Relaxed structures from a DFT study of Co on Si's site in GeSi (F-43m)

They can include metastable forms and reference structures, such as a clean host or a free molecule. Learned potentials proposed many of the starting structures, and made any amorphous part.

A periodic cell (CoGe27Si26, charge -1), relaxed in r2SCAN:
54
Lattice="-8.3202 0 8.3202 0 8.3202 8.3202 -8.3202 8.3202 0" pbc="T T T"
Ge -5.555 2.792 2.763
Ge -8.299 5.631 2.76
Si -9.673 9.677 4.132
Si -4.151 4.159 4.166
Si -6.876 6.986 4.166
Ge -11.091 5.57 5.546
Ge -2.775 8.297 5.542
Ge -11.088 11.078 5.547
Ge -5.552 5.524 5.563
Ge -8.306 8.314 5.563
Si -9.69 6.928 6.95
Si -4.16 6.922 6.935
Si -6.923 9.723 6.942
Si -9.707 12.482 6.929
Si -6.917 4.096 6.966
Si -12.505 9.677 6.962
Ge -8.351 0.221 8.27
Ge -8.319 5.507 8.318
Ge -13.88 5.631 8.334
Ge -11.077 8.316 8.334
Ge -5.549 8.31 8.323
Ge -8.307 11.112 8.33
Ge -11.098 13.854 8.329
Ge -14.014 10.925 8.456
Si -9.669 4.095 9.718
Si -6.932 6.91 9.704
Co -15.247 9.47 9.708
Si -9.694 9.724 9.715
Si -4.168 9.722 9.698
Si -12.517 12.417 9.698
Si -6.93 12.531 9.707
Si -9.693 15.322 9.664
Si -12.481 6.99 9.759
Ge -16.497 10.925 10.946
Ge -11.079 5.527 11.083
Ge -8.314 8.309 11.087
Ge -2.785 8.32 11.084
Ge -13.83 8.501 11.144
Ge -11.071 11.113 11.112
Ge -13.863 13.834 11.094
Si -15.261 12.418 12.442
Si -9.704 6.923 12.475
Si -12.417 9.73 12.542
Si -6.94 9.722 12.468
Si -9.685 12.543 12.457
Si -12.491 15.249 12.465
Ge -5.552 8.319 13.849
Ge -8.338 11.115 13.841
Ge -13.846 11.113 13.887
Ge -16.63 13.851 13.852
Si -9.776 9.737 15.181
Si -12.5 12.542 15.271
Si -15.296 15.317 15.254
Ge -11.116 11.115 16.619

A periodic cell (CoGe27Si26, charge -1, atomic moments summing to 1.6 μB), relaxed in r2SCAN:
54
Lattice="-8.3202 0 8.3202 0 8.3202 8.3202 -8.3202 8.3202 0" pbc="T T T"
Ge -8.321 5.549 2.776
Si -6.903 6.94 4.138
Si -9.666 9.697 4.124
Si -4.157 4.162 4.16
Ge -5.55 5.552 5.537
Ge -8.304 8.308 5.534
Ge -11.093 11.085 5.544
Ge -8.326 2.761 5.566
Si -6.929 4.166 6.934
Si -9.709 6.945 6.929
Si -4.152 6.934 6.922
Si -6.927 9.711 6.925
Si -9.707 12.479 6.931
Si -12.514 9.697 6.97
Ge -11.068 2.76 8.309
Ge -13.859 5.551 8.316
Ge -8.323 5.556 8.313
Ge -11.105 8.309 8.334
Ge -5.54 8.319 8.316
Ge -8.318 11.089 8.32
Ge -11.088 13.869 8.32
Ge -5.616 2.787 8.388
Ge -16.563 8.382 8.385
Si -9.698 4.163 9.707
Si -12.5 6.943 9.735
Si -6.929 6.938 9.708
Co -15.257 9.742 9.7
Si -9.713 9.711 9.71
Si -4.149 9.713 9.703
Si -12.482 12.483 9.712
Si -6.931 12.486 9.705
Si -9.686 15.257 9.679
Ge -8.243 2.787 11.027
Ge -13.945 8.39 11.02
Ge -11.1 5.55 11.087
Ge -8.322 8.32 11.097
Ge -11.109 11.081 11.107
Ge -5.545 11.09 11.092
Ge -13.851 13.882 11.106
Ge -11.076 16.632 11.078
Si -9.714 6.933 12.484
Si -12.502 9.656 12.458
Si -6.933 9.711 12.488
Si -15.246 12.486 12.479
Si -9.702 12.468 12.482
Si -12.466 15.269 12.49
Ge -8.318 5.548 13.868
Ge -11.093 8.337 13.863
Ge -13.851 11.082 13.85
Ge -11.089 13.858 13.868
Ge -13.877 16.63 13.881
Si -9.682 9.655 15.272
Si -12.475 12.468 15.257
Si -15.279 15.254 15.268

A periodic cell (CoGe27Si26, charge -3), relaxed in r2SCAN:
54
Lattice="-8.3202 0 8.3202 0 8.3202 8.3202 -8.3202 8.3202 0" pbc="T T T"
Ge -5.544 2.777 2.771
Ge -8.321 5.588 2.772
Ge -11.05 8.316 2.754
Si -6.86 6.948 4.143
Si -9.605 9.74 4.066
Si -4.143 4.165 4.171
Ge -5.553 5.532 5.546
Ge -8.303 8.311 5.515
Ge -11.093 11.033 5.543
Ge -8.314 13.845 5.543
Ge -8.323 2.784 5.585
Ge -13.881 8.311 5.577
Si -4.138 6.933 6.912
Si -9.714 6.961 6.928
Si -6.924 9.718 6.915
Si -9.721 12.478 6.919
Si -6.899 4.151 6.978
Si -12.577 9.74 7.025
Ge -11.042 2.781 8.316
Ge -8.333 5.547 8.304
Ge -13.863 5.588 8.319
Ge -11.131 8.315 8.335
Ge -5.532 8.318 8.309
Ge -8.32 11.093 8.32
Ge -11.096 13.845 8.329
Ge -16.559 8.43 8.376
Ge -14.097 11.034 8.53
Si -9.685 15.271 9.627
Si -9.642 4.142 9.744
Si -6.931 6.935 9.706
Co -15.248 9.578 9.708
Si -9.727 9.719 9.713
Si -4.137 9.721 9.698
Si -12.537 12.466 9.674
Si -6.933 12.506 9.704
Si -12.502 6.955 9.782
Ge -16.403 11.033 10.884
Ge -13.938 8.43 11.039
Ge -11.088 5.53 11.076
Ge -8.33 8.318 11.102
Ge -11.137 11.103 11.098
Ge -13.844 13.874 11.112
Si -15.277 12.474 12.434
Si -9.726 6.931 12.497
Si -12.5 9.662 12.465
Si -6.939 9.719 12.496
Si -9.694 12.476 12.465
Si -12.463 15.287 12.487
Ge -13.857 11.105 13.831
Ge -11.09 8.362 13.866
Ge -11.091 13.858 13.867
Si -9.677 9.659 15.274
Si -12.485 12.476 15.271
Si -15.324 15.264 15.263

A periodic cell (CoGe27Si26, charge -3, atomic moments summing to 1.6 μB), relaxed in r2SCAN:
54
Lattice="-8.3202 0 8.3202 0 8.3202 8.3202 -8.3202 8.3202 0" pbc="T T T"
Ge -5.545 2.792 2.77
Ge -8.319 5.604 2.771
Ge -11.079 8.316 2.778
Si -9.679 9.752 4.13
Si -4.15 4.188 4.166
Si -6.878 6.971 4.161
Ge -11.092 5.55 5.546
Ge -8.326 8.319 5.533
Ge -11.091 11.083 5.544
Ge -8.318 2.787 5.566
Ge -5.568 5.541 5.556
Ge -13.857 8.318 5.556
Si -9.691 6.931 6.948
Si -4.149 6.939 6.92
Si -6.933 9.721 6.925
Si -9.713 12.505 6.924
Si -6.872 4.117 6.978
Si -12.505 9.752 6.956
Ge -8.284 0.12 8.349
Ge -11.071 2.787 8.318
Ge -8.316 5.5 8.321
Ge -13.867 5.607 8.318
Ge -11.106 8.319 8.313
Ge -5.546 8.319 8.319
Ge -8.316 11.114 8.32
Ge -11.099 13.864 8.341
Ge -14.006 10.941 8.446
Si -12.527 12.438 9.645
Si -9.698 15.3 9.649
Si -6.933 6.919 9.706
Co -15.229 9.542 9.721
Si -9.713 9.721 9.704
Si -4.149 9.719 9.706
Si -6.93 12.525 9.706
Si -9.657 4.115 9.765
Si -12.48 6.973 9.763
Ge -16.504 10.936 10.95
Ge -11.081 5.541 11.067
Ge -8.32 8.32 11.093
Ge -13.874 8.407 11.092
Ge -11.111 11.111 11.091
Ge -13.867 13.822 11.09
Si -15.313 12.438 12.429
Si -9.718 6.937 12.489
Si -12.474 9.695 12.485
Si -6.93 9.72 12.486
Si -9.691 12.496 12.467
Si -12.492 15.25 12.464
Ge -13.868 11.111 13.846
Ge -11.091 8.354 13.866
Ge -16.616 13.863 13.857
Si -9.702 9.688 15.253
Si -12.492 12.496 15.267
Si -15.307 15.301 15.255

A periodic cell (CoGe27Si26, charge -2, atomic moments summing to 0.9 μB), relaxed in r2SCAN:
54
Lattice="-8.3202 0 8.3202 0 8.3202 8.3202 -8.3202 8.3202 0" pbc="T T T"
Ge -2.757 0.001 2.759
Ge -5.554 2.789 2.771
Ge -2.763 5.528 2.766
Ge -8.317 5.602 2.769
Si -9.642 9.715 4.098
Si -4.151 4.163 4.172
Si -6.877 6.955 4.164
Ge -11.096 5.564 5.55
Ge -8.306 8.319 5.537
Ge -11.095 11.061 5.547
Ge -8.317 13.849 5.537
Ge -8.335 2.791 5.556
Ge -5.557 5.529 5.561
Si -4.154 6.933 6.924
Si -9.707 6.958 6.939
Si -6.929 9.725 6.932
Si -9.722 12.482 6.926
Si -6.917 4.138 6.97
Si -12.548 9.716 6.998
Ge -8.299 0.129 8.332
Ge -11.083 2.788 8.31
Ge -8.332 5.544 8.312
Ge -13.874 5.604 8.324
Ge -11.112 8.32 8.338
Ge -5.543 8.322 8.318
Ge -8.318 11.11 8.327
Ge -11.107 13.853 8.331
Ge -14.055 11.01 8.492
Si -9.7 15.285 9.649
Si -9.667 4.133 9.728
Si -6.934 6.934 9.708
Co -15.239 9.535 9.722
Si -9.715 9.725 9.714
Si -4.156 9.725 9.704
Si -12.525 12.456 9.691
Si -6.934 12.52 9.707
Si -12.484 6.957 9.769
Ge -16.461 11.009 10.916
Ge -8.326 8.322 11.098
Ge -13.87 8.415 11.106
Ge -11.107 11.11 11.107
Ge -13.856 13.869 11.108
Si -15.273 12.459 12.443
Si -9.718 6.933 12.489
Si -12.467 9.696 12.501
Si -6.941 9.724 12.487
Si -9.699 12.512 12.47
Si -12.48 15.281 12.481
Ge -11.094 8.339 13.868
Ge -5.564 8.318 13.883
Ge -13.858 11.112 13.861
Si -9.72 9.694 15.24
Si -12.492 12.509 15.269
Si -15.317 15.281 15.257

A periodic cell (CoGe27Si26, atomic moments summing to 1 μB), relaxed in r2SCAN:
54
Lattice="-8.3202 0 8.3202 0 8.3202 8.3202 -8.3202 8.3202 0" pbc="T T T"
Ge -8.308 5.584 2.773
Si -6.902 6.965 4.15
Si -4.161 4.164 4.157
Si -9.706 9.661 4.166
Ge -2.769 2.791 5.546
Ge -11.092 5.545 5.547
Ge -5.545 5.547 5.55
Ge -2.773 8.309 5.545
Ge -8.305 8.306 5.562
Si -6.934 4.131 6.933
Si -9.696 6.916 6.94
Si -4.16 6.932 6.934
Si -12.471 9.661 6.929
Si -6.928 9.714 6.94
Si -9.698 12.483 6.94
Ge -8.295 0.138 8.334
Ge -8.315 5.522 8.32
Ge -13.867 5.585 8.326
Ge -2.767 5.555 8.318
Ge -11.075 8.307 8.33
Ge -5.549 8.314 8.322
Ge -13.901 11.032 8.342
Ge -8.307 11.102 8.33
Si -9.701 4.13 9.699
Si -6.932 6.92 9.706
Si -12.49 6.968 9.729
Co -15.253 9.716 9.703
Si -9.696 9.714 9.709
Si -4.166 9.714 9.701
Si -12.482 12.446 9.718
Si -6.93 12.51 9.707
Si -9.688 15.292 9.701
Ge -11.092 5.549 11.093
Ge -8.315 8.314 11.09
Ge -2.79 8.313 11.088
Ge -13.896 8.446 11.068
Ge -16.612 11.033 11.058
Ge -11.08 11.085 11.11
Ge -5.551 11.102 11.084
Ge -13.868 13.844 11.091
Si -9.704 6.932 12.476
Si -12.463 9.69 12.494
Si -6.934 9.714 12.47
Si -15.243 12.447 12.477
Si -9.696 12.5 12.47
Si -12.484 15.235 12.473
Ge -5.549 8.311 13.846
Ge -8.321 5.551 13.865
Ge -13.847 11.086 13.876
Ge -8.332 11.091 13.854
Si -9.728 9.701 15.229
Si -12.488 12.5 15.261
Si -15.262 15.288 15.264
Ge -11.103 11.091 16.625

A periodic cell (CoGe64Si63, charge -1, atomic moments summing to 1.7 μB), relaxed in r2SCAN:
128
Lattice="-11.0936 0 11.0936 0 11.0936 11.0936 -11.0936 11.0936 0" pbc="T T T"
Ge -5.542 5.542 0
Ge -2.772 5.542 2.769
Ge -11.092 8.328 2.774
Ge -5.55 8.313 2.769
Si -9.673 9.704 4.146
Si -12.422 12.475 4.105
Si -4.156 4.153 4.156
Si -6.934 6.925 4.159
Ge -11.093 5.542 5.55
Ge -5.547 5.537 5.545
Ge -8.323 8.31 5.545
Ge -2.775 8.319 5.547
Ge -16.637 11.091 5.548
Ge -11.077 11.08 5.528
Ge -13.842 13.856 5.522
Ge -11.09 16.638 5.548
Si -6.937 4.154 6.936
Si -9.702 6.93 6.935
Si -4.161 6.925 6.932
Si -12.476 9.711 6.925
Si -6.933 9.702 6.926
Si -15.253 12.478 6.933
Si -9.702 12.477 6.92
Si -12.477 15.246 6.929
Ge -11.102 2.762 8.34
Ge -8.324 5.543 8.319
Ge -11.093 8.321 8.314
Ge -5.545 8.319 8.318
Ge -13.869 11.09 8.319
Ge -8.319 11.089 8.315
Ge -16.665 13.856 8.344
Ge -11.089 13.856 8.315
Ge -13.869 16.628 8.318
Ge -8.319 16.635 8.318
Ge -11.091 19.402 8.322
Si -9.705 4.16 9.714
Si -12.483 6.942 9.704
Si -6.931 6.928 9.704
Si -15.264 9.712 9.711
Si -9.705 9.704 9.705
Si -4.152 9.7 9.705
Si -12.482 12.48 9.706
Si -6.929 12.476 9.704
Si -15.259 15.245 9.71
Si -9.708 15.249 9.705
Si -12.481 18.015 9.706
Si -18.084 12.474 9.761
Ge -13.842 2.759 11.086
Ge -11.101 5.553 11.086
Ge -19.413 8.329 11.094
Ge -13.873 8.321 11.094
Ge -8.319 8.315 11.093
Ge -22.129 11.138 11.141
Ge -16.661 11.082 11.109
Ge -11.094 11.09 11.093
Ge -5.54 11.089 11.092
Ge -13.873 13.856 11.098
Ge -8.318 13.861 11.092
Ge -16.641 16.636 11.097
Ge -11.089 16.634 11.099
Ge -13.862 19.404 11.097
Ge -8.403 2.78 11.17
Si -12.46 20.8 12.447
Si -12.466 4.156 12.482
Si -15.251 6.93 12.484
Si -9.706 6.928 12.481
Si -18.046 9.709 12.514
Si -12.481 9.704 12.482
Si -6.929 9.704 12.478
Co -20.802 12.472 12.478
Si -15.267 12.477 12.485
Si -9.706 12.477 12.481
Si -4.146 12.477 12.474
Si -12.483 15.248 12.479
Si -6.93 15.248 12.481
Si -18.039 15.251 12.481
Si -15.255 18.022 12.478
Si -9.706 18.032 12.48
Ge -19.473 11.141 13.817
Ge -22.1 13.874 13.792
Ge -13.844 22.176 13.85
Ge -11.094 8.315 13.868
Ge -13.872 11.089 13.867
Ge -8.318 11.088 13.868
Ge -16.661 13.855 13.875
Ge -11.095 13.861 13.869
Ge -5.54 13.856 13.862
Ge -19.403 16.648 13.878
Ge -13.869 16.635 13.868
Ge -8.324 16.633 13.863
Ge -16.631 19.415 13.868
Si -18.043 12.436 15.239
Si -15.26 15.243 15.25
Si -20.8 15.255 15.248
Si -15.242 20.806 15.249
Si -12.483 6.928 15.255
Si -15.261 9.702 15.254
Si -9.708 9.704 15.257
Si -12.484 12.476 15.257
Si -6.932 12.479 15.255
Si -9.706 15.248 15.256
Si -18.02 18.036 15.259
Si -12.476 18.025 15.25
Ge -16.641 11.098 16.64
Ge -11.095 11.089 16.646
Ge -19.404 13.856 16.622
Ge -13.871 13.863 16.646
Ge -8.325 13.856 16.646
Ge -16.639 16.634 16.641
Ge -19.412 19.414 16.648
Ge -13.865 19.41 16.639
Si -12.481 9.701 18.034
Si -15.254 12.464 18.026
Si -9.712 12.477 18.04
Si -18.029 15.243 18.023
Si -12.475 15.244 18.033
Si -20.803 18.023 18.026
Si -15.252 18.023 18.028
Si -18.03 20.806 18.035
Ge -13.867 11.097 19.413
Ge -16.633 13.862 19.411
Ge -13.865 16.634 19.416
Ge -16.642 19.411 19.415
Ge -19.429 22.174 19.433
Si -12.464 12.433 20.813
Si -15.245 15.242 20.807
Si -18.03 18.024 20.805
Si -20.832 20.795 20.814

A periodic cell (CoGe64Si63, charge +1), relaxed in r2SCAN:
128
Lattice="-11.0936 0 11.0936 0 11.0936 11.0936 -11.0936 11.0936 0" pbc="T T T"
Ge -8.319 5.546 2.774
Ge -2.772 5.547 2.782
Ge -5.559 8.334 2.776
Si -9.724 9.728 4.138
Si -4.165 4.161 4.159
Si -6.938 6.939 4.156
Si -12.478 12.457 4.16
Ge -2.771 2.79 5.548
Ge -11.09 5.542 5.546
Ge -0.005 5.547 5.546
Ge -5.548 5.555 5.546
Ge -13.867 8.32 5.548
Ge -8.318 8.335 5.534
Ge -2.779 8.325 5.551
Ge -11.092 11.091 5.557
Ge -8.317 13.865 5.551
Si -6.935 4.162 6.929
Si -9.714 6.937 6.93
Si -4.159 6.933 6.935
Si -12.481 9.7 6.939
Si -6.935 9.711 6.926
Si -15.252 12.465 6.934
Si -9.703 12.48 6.939
Si -12.474 15.254 6.94
Ge -5.545 2.791 8.321
Ge -13.866 5.545 8.321
Ge -8.312 5.548 8.321
Ge -2.77 5.553 8.322
Ge -16.639 8.32 8.32
Ge -11.091 8.319 8.325
Ge -5.543 8.326 8.314
Ge -0.003 8.335 8.332
Ge -13.862 11.094 8.324
Ge -8.317 11.09 8.322
Ge -11.09 13.864 8.324
Ge -5.547 13.863 8.323
Ge -8.322 16.637 8.323
Si -9.715 4.145 9.718
Si -12.479 6.93 9.706
Si -6.931 6.938 9.706
Si -15.247 9.7 9.704
Si -9.706 9.707 9.709
Si -4.155 9.712 9.707
Si -18.027 12.457 9.709
Si -12.477 12.481 9.711
Si -6.934 12.479 9.709
Si -15.246 15.254 9.712
Si -9.707 15.253 9.71
Si -12.475 18.032 9.712
Ge -11.09 5.55 11.096
Ge -5.547 5.548 11.086
Ge -13.861 8.318 11.094
Ge -8.318 8.32 11.093
Ge -2.761 8.336 11.089
Ge -16.628 11.091 11.093
Ge -11.092 11.092 11.096
Ge -5.547 11.09 11.093
Ge -19.441 13.815 11.123
Ge -13.863 13.864 11.097
Ge -8.319 13.866 11.095
Ge -2.777 13.864 11.092
Ge -11.093 16.64 11.095
Ge -5.548 16.636 11.096
Ge -8.318 19.406 11.091
Ge -22.112 11.159 11.168
Si -12.468 4.144 12.469
Si -15.256 6.937 12.471
Si -9.706 6.937 12.481
Si -18.048 9.728 12.46
Si -12.479 9.707 12.481
Si -6.934 9.707 12.481
Co -20.804 12.532 12.476
Si -15.248 12.48 12.484
Si -9.705 12.48 12.482
Si -4.165 12.48 12.478
Si -18.038 15.237 12.494
Si -12.477 15.253 12.48
Si -6.935 15.253 12.482
Si -15.249 18.031 12.492
Si -9.707 18.023 12.48
Si -12.459 20.82 12.502
Ge -19.492 11.165 13.787
Ge -22.158 13.814 13.839
Ge -8.321 5.55 13.866
Ge -11.094 8.321 13.869
Ge -5.55 8.319 13.868
Ge -13.865 11.089 13.87
Ge -8.318 11.092 13.868
Ge -2.784 11.092 13.868
Ge -16.635 13.864 13.87
Ge -11.092 13.866 13.868
Ge -5.547 13.865 13.867
Ge -13.864 16.637 13.866
Ge -11.095 19.406 13.87
Si -18.051 12.486 15.23
Si -20.788 15.237 15.242
Si -12.48 6.937 15.256
Si -15.26 9.711 15.252
Si -9.706 9.707 15.253
Si -12.478 12.48 15.253
Si -6.934 12.482 15.252
Si -15.25 15.254 15.258
Si -9.704 15.253 15.252
Si -18.025 18.024 15.256
Si -12.484 18.021 15.26
Si -15.259 20.794 15.258
Ge -8.319 8.32 16.638
Ge -16.649 11.098 16.631
Ge -11.094 11.09 16.639
Ge -5.549 11.094 16.638
Ge -13.864 13.863 16.64
Ge -8.32 13.865 16.639
Ge -16.64 16.638 16.64
Si -12.479 9.711 18.031
Si -15.253 12.482 18.027
Si -9.709 12.48 18.022
Si -18.022 15.254 18.03
Si -12.483 15.254 18.026
Si -20.79 18.031 18.031
Si -15.253 18.024 18.027
Si -18.023 20.794 18.022
Ge -13.857 11.096 19.423
Ge -8.319 11.091 19.403
Ge -11.095 13.865 19.41
Si -12.457 12.486 20.823
Si -15.255 15.254 20.798
Si -18.021 18.021 20.795
Si -20.781 20.819 20.821

A periodic cell (CoGe64Si63, charge -2, atomic moments summing to 2.3 μB), relaxed in r2SCAN:
128
Lattice="-11.0936 0 11.0936 0 11.0936 11.0936 -11.0936 11.0936 0" pbc="T T T"
Ge -5.54 2.767 2.772
Ge -8.323 5.551 2.771
Ge -11.094 8.341 2.776
Ge -13.845 11.089 2.776
Si -9.674 9.727 4.141
Si -12.468 12.509 4.149
Si -4.157 4.164 4.161
Si -6.934 6.944 4.159
Ge -5.55 5.548 5.544
Ge -8.334 8.325 5.541
Ge -11.094 11.089 5.526
Ge -13.865 13.859 5.547
Ge -8.322 2.767 5.554
Ge -11.094 5.546 5.553
Ge -16.636 11.089 5.551
Si -6.932 4.164 6.937
Si -9.696 6.936 6.933
Si -4.161 6.938 6.933
Si -12.473 9.709 6.929
Si -6.933 9.709 6.924
Si -15.252 12.487 6.935
Si -9.708 12.48 6.916
Si -12.481 15.257 6.932
Ge -11.09 2.766 8.35
Ge -13.863 5.537 8.324
Ge -8.331 5.545 8.32
Ge -11.095 8.311 8.319
Ge -5.548 8.326 8.322
Ge -19.411 11.089 8.343
Ge -13.868 11.088 8.318
Ge -8.324 11.094 8.314
Ge -16.639 13.859 8.322
Ge -11.09 13.861 8.315
Ge -13.864 16.642 8.323
Si -9.668 4.143 9.724
Si -12.47 6.92 9.717
Si -6.93 6.929 9.703
Si -15.257 9.709 9.714
Si -9.705 9.703 9.705
Si -4.151 9.709 9.707
Si -18.037 12.509 9.72
Si -12.482 12.481 9.704
Si -6.931 12.477 9.705
Si -15.254 15.257 9.706
Si -9.709 15.256 9.705
Si -12.479 18.036 9.708
Ge -13.838 2.766 11.097
Ge -16.635 5.546 11.093
Ge -11.089 5.516 11.098
Ge -19.411 8.341 11.093
Ge -13.867 8.311 11.093
Ge -8.322 8.31 11.096
Ge -16.66 11.088 11.093
Ge -11.094 11.09 11.093
Ge -5.54 11.093 11.098
Ge -19.457 13.813 11.139
Ge -13.872 13.861 11.096
Ge -8.318 13.866 11.093
Ge -16.638 16.638 11.103
Ge -11.09 16.646 11.097
Ge -13.861 19.418 11.108
Ge -22.125 11.148 11.156
Si -18.042 15.237 12.444
Si -12.462 20.819 12.45
Si -12.464 4.143 12.518
Si -15.255 6.936 12.49
Si -9.706 6.916 12.481
Si -18.045 9.727 12.513
Si -12.481 9.703 12.482
Si -6.931 9.702 12.479
Co -20.803 12.502 12.478
Si -15.27 12.48 12.479
Si -9.706 12.481 12.481
Si -4.143 12.479 12.482
Si -12.482 15.256 12.478
Si -6.931 15.255 12.484
Si -15.252 18.029 12.472
Si -9.707 18.046 12.48
Ge -19.478 11.151 13.802
Ge -22.143 13.814 13.823
Ge -13.868 5.546 13.856
Ge -16.645 8.325 13.853
Ge -11.091 8.31 13.866
Ge -13.872 11.094 13.863
Ge -8.319 11.089 13.869
Ge -16.667 13.86 13.865
Ge -11.094 13.866 13.87
Ge -19.415 16.611 13.865
Ge -13.871 16.64 13.869
Ge -16.637 19.405 13.871
Si -18.049 12.44 15.231
Si -20.836 15.237 15.238
Si -15.261 15.24 15.245
Si -18.034 18.014 15.246
Si -12.472 18.03 15.248
Si -15.248 20.804 15.249
Si -12.484 6.929 15.257
Si -15.261 9.709 15.254
Si -9.708 9.702 15.257
Si -12.482 12.477 15.257
Si -6.931 12.481 15.257
Si -9.703 15.255 15.257
Ge -13.865 8.326 16.639
Ge -16.644 11.107 16.636
Ge -11.089 11.093 16.648
Ge -19.415 13.86 16.613
Ge -13.87 13.865 16.646
Ge -22.176 16.638 16.642
Ge -16.642 16.63 16.639
Ge -19.41 19.405 16.644
Ge -13.866 19.409 16.64
Si -12.48 9.709 18.037
Si -15.253 12.466 18.027
Si -9.705 12.479 18.045
Si -18.036 15.241 18.019
Si -12.469 15.24 18.037
Si -20.809 18.029 18.028
Si -15.252 18.019 18.028
Si -18.032 20.804 18.033
Ge -13.862 11.108 19.419
Ge -16.635 13.864 19.411
Ge -19.412 16.64 19.409
Ge -22.172 19.417 19.42
Ge -16.64 19.408 19.415
Si -12.458 12.44 20.823
Si -15.244 15.24 20.811
Si -18.033 18.029 20.808
Si -20.831 20.819 20.82

A periodic cell (CoGe64Si63, atomic moments summing to 1 μB), relaxed in r2SCAN:
128
Lattice="-11.0936 0 11.0936 0 11.0936 11.0936 -11.0936 11.0936 0" pbc="T T T"
Ge -5.551 5.552 0.001
Ge -2.767 5.529 2.772
Ge -8.321 5.551 2.772
Ge -11.081 8.35 2.77
Si -9.68 9.737 4.146
Si -12.465 12.45 4.15
Si -4.16 4.154 4.161
Si -6.933 6.938 4.16
Ge -5.548 5.547 5.546
Ge -11.091 5.552 5.542
Ge -13.863 8.319 5.546
Ge -8.32 8.324 5.546
Ge -2.772 8.309 5.544
Ge -13.859 13.866 5.542
Ge -11.089 16.622 5.54
Ge -11.082 11.082 5.553
Ge -5.529 11.088 5.564
Ge -8.303 13.857 5.554
Si -6.932 4.154 6.933
Si -9.704 6.929 6.936
Si -4.157 6.925 6.935
Si -12.476 9.701 6.938
Si -6.93 9.703 6.935
Si -15.25 12.462 6.937
Si -9.7 12.478 6.937
Si -12.476 15.246 6.936
Ge -13.866 5.545 8.32
Ge -8.321 5.532 8.325
Ge -16.641 8.319 8.322
Ge -11.09 8.312 8.323
Ge -5.547 8.309 8.321
Ge -13.859 11.089 8.329
Ge -8.318 11.085 8.325
Ge -2.789 11.086 8.303
Ge -16.644 13.866 8.328
Ge -11.086 13.863 8.324
Ge -5.547 13.864 8.322
Ge -13.862 16.638 8.323
Ge -8.32 16.645 8.327
Si -9.713 4.129 9.716
Si -12.478 6.928 9.709
Si -6.933 6.917 9.708
Si -15.251 9.701 9.71
Si -9.704 9.699 9.711
Si -4.159 9.702 9.705
Si -18.038 12.451 9.719
Si -12.475 12.482 9.712
Si -6.934 12.478 9.709
Si -15.25 15.246 9.71
Si -9.706 15.257 9.712
Si -12.477 18.031 9.709
Ge -11.077 0.12 11.1
Ge -11.094 5.534 11.09
Ge -19.418 8.349 11.103
Ge -13.865 8.313 11.096
Ge -8.318 8.306 11.094
Ge -16.636 11.084 11.104
Ge -11.091 11.088 11.096
Ge -5.548 11.086 11.092
Ge -19.469 13.8 11.126
Ge -13.862 13.863 11.1
Ge -8.319 13.867 11.097
Ge -2.78 13.861 11.08
Ge -16.647 16.621 11.098
Ge -11.088 16.647 11.099
Ge -13.855 19.425 11.096
Si -12.464 4.126 12.471
Si -15.251 6.929 12.481
Si -9.707 6.919 12.48
Si -18.047 9.741 12.504
Si -12.476 9.699 12.482
Si -6.935 9.699 12.479
Co -20.798 12.454 12.481
Si -15.25 12.479 12.486
Si -9.705 12.478 12.482
Si -4.162 12.479 12.474
Si -18.049 15.209 12.49
Si -12.474 15.257 12.48
Si -6.933 15.256 12.483
Si -15.253 18.024 12.484
Si -9.705 18.042 12.482
Si -12.453 20.841 12.47
Ge -22.148 13.799 13.817
Ge -16.645 8.327 13.866
Ge -11.093 8.306 13.868
Ge -13.863 11.085 13.868
Ge -8.319 11.087 13.867
Ge -2.78 11.086 13.864
Ge -19.432 11.203 13.857
Ge -16.634 13.856 13.883
Ge -11.09 13.867 13.867
Ge -5.545 13.863 13.864
Ge -19.413 16.626 13.868
Ge -13.859 16.644 13.867
Ge -16.64 19.407 13.868
Si -20.791 15.212 15.236
Si -12.47 18.041 15.246
Si -12.478 6.916 15.253
Si -15.252 9.702 15.256
Si -9.707 9.699 15.252
Si -18.001 12.461 15.28
Si -12.478 12.479 15.252
Si -6.935 12.482 15.251
Si -15.247 15.257 15.254
Si -9.704 15.256 15.253
Si -18.027 18.018 15.252
Si -15.257 20.794 15.255
Ge -11.095 11.086 16.638
Ge -5.549 11.093 16.637
Ge -13.866 13.864 16.639
Ge -8.322 13.863 16.641
Ge -16.639 16.638 16.642
Ge -19.412 19.406 16.639
Si -12.482 9.701 18.026
Si -15.253 12.478 18.028
Si -9.712 12.479 18.024
Si -18.025 15.257 18.034
Si -12.481 15.258 18.018
Si -20.797 18.024 18.027
Si -15.252 18.027 18.027
Si -18.024 20.794 18.022
Ge -11.091 8.329 19.421
Ge -8.322 11.085 19.404
Ge -11.107 13.863 19.404
Si -12.508 12.471 20.77
Si -15.26 15.258 20.799
Si -18.034 18.041 20.809
Si -20.811 20.837 20.82
